Relaxed structures: HfTiZr2O8

One point defect at a time was put into HfTiZr2O8: O vacancy (3-fold site); Zr vacancy; Zr interstitial. The perfect cell has 24 atoms. Its lattice was held, and the atoms relaxed.

A neutral O vacancy (3-fold site) in HfTiZr2O8 (I-42m), 24-atom cell, relaxed in r2SCAN (VASP):
23
Lattice="-4.2999 2.9287 3.5578 -4.2999 2.9287 -3.5578 -4.0056 -5.881 0" pbc="T T T"
O -6.752 -3.839 -1.779
O -8.96 -2.163 -1.779
O -5.069 -1.125 -1.779
Hf -9.433 -0.042 -1.779
Hf -3.267 -0.018 -1.779
O -7.253 0.42 -1.779
Ti -7.371 2.912 -1.779
O -10.761 0.864 -0.325
O -4.575 0.946 -0.347
O -4.343 -3.546 -0.142
O -6.611 2.56 -0.078
Zr -6.3 -0.057 0.007
Zr -10.6 2.872 -0.007
Zr -8.338 -2.928 0.068
O -8.643 -0.617 0.142
O -2.312 -0.369 0.078
O -6.461 -2.064 0.325
O -8.875 3.874 0.347
O -4.783 -0.758 1.779
Ti -9.424 -0.124 1.779
O -6.97 0.766 1.779
O -3.156 1.85 1.779
Zr -8.338 -2.928 3.49

A neutral O vacancy (3-fold site) in HfTiZr2O8 (I-42m), 24-atom cell, relaxed in PBE (VASP) (doubtful: it relaxed to a cell whose proportions differ from the given one's by over 8%):
23
Lattice="-4.3436 2.9585 3.5796 -4.3436 2.9585 -3.5796 -4.0302 -5.917 0" pbc="T T T"
O -6.808 -3.858 -1.79
O -9.018 -2.157 -1.79
O -5.09 -1.139 -1.79
Hf -9.512 -0.021 -1.79
Hf -3.293 -0.011 -1.79
O -7.31 0.396 -1.79
Ti -7.444 2.968 -1.79
O -4.633 0.969 -0.353
O -10.871 0.894 -0.332
O -4.385 -3.566 -0.149
O -6.678 2.616 -0.082
Zr -6.354 -0.054 0.007
Zr -10.697 2.904 -0.007
O -8.729 -0.608 0.149
O -2.334 -0.342 0.082
Zr -4.383 2.984 0.064
O -6.527 -2.064 0.332
O -8.977 3.927 0.353
O -4.801 -0.775 1.79
Ti -9.517 -0.119 1.79
O -6.992 0.788 1.79
O -3.201 1.877 1.79
Zr -4.383 2.984 3.516

A neutral Zr vacancy in HfTiZr2O8 (I-42m), 24-atom cell, spin-polarized, relaxed in r2SCAN (VASP):
23
Lattice="-4.2999 2.9287 3.5578 -4.2999 2.9287 -3.5578 -4.0056 -5.881 0" pbc="T T T"
O -6.952 -3.688 -1.681
O -9.242 -2.183 -1.723
O -4.956 -1.224 -1.687
Hf -3.093 0.025 -1.714
O -7.284 0.164 -1.72
Ti -7.254 3.085 -1.732
O -4.516 0.907 -0.357
O -10.505 1.008 -0.313
O -4.32 -3.284 -0.203
O -6.623 2.407 -0.122
Zr -2.183 -2.818 0
Zr -6.256 -0.044 0
Zr -4.301 2.93 0
O -8.671 -0.6 0.122
O -2.531 -0.658 0.203
O -8.79 3.526 0.313
O -6.504 -2.011 0.357
Hf -5.161 -3.012 1.714
O -4.681 -0.821 1.687
Ti -9.533 -0.26 1.732
O -6.825 0.837 1.72
O -3.12 1.939 1.681
O -5.359 3.518 1.723

A neutral Zr vacancy in HfTiZr2O8 (I-42m), 24-atom cell, spin-polarized, relaxed in PBE (VASP) (doubtful: it relaxed to a cell whose proportions differ from the given one's by over 8%):
23
Lattice="-4.3436 2.9585 3.5796 -4.3436 2.9585 -3.5796 -4.0302 -5.917 0" pbc="T T T"
O -6.999 -3.686 -1.704
O -9.326 -2.156 -1.692
Hf -3.135 0.033 -1.743
O -7.334 0.138 -1.749
Ti -7.359 3.111 -1.745
O -4.982 -1.234 -1.602
O -4.558 0.953 -0.36
O -10.584 1.055 -0.366
O -4.369 -3.308 -0.209
O -6.731 2.375 -0.154
Zr -2.141 -2.873 0
Zr -6.304 -0.037 0
Zr -4.359 2.969 0
O -2.552 -0.64 0.209
O -8.705 -0.523 0.154
O -6.586 -2.025 0.36
O -8.887 3.546 0.366
O -4.706 -0.83 1.602
Hf -5.208 -3.012 1.743
Ti -9.619 -0.209 1.745
O -6.844 0.858 1.749
O -3.164 1.946 1.704
O -5.439 3.551 1.692
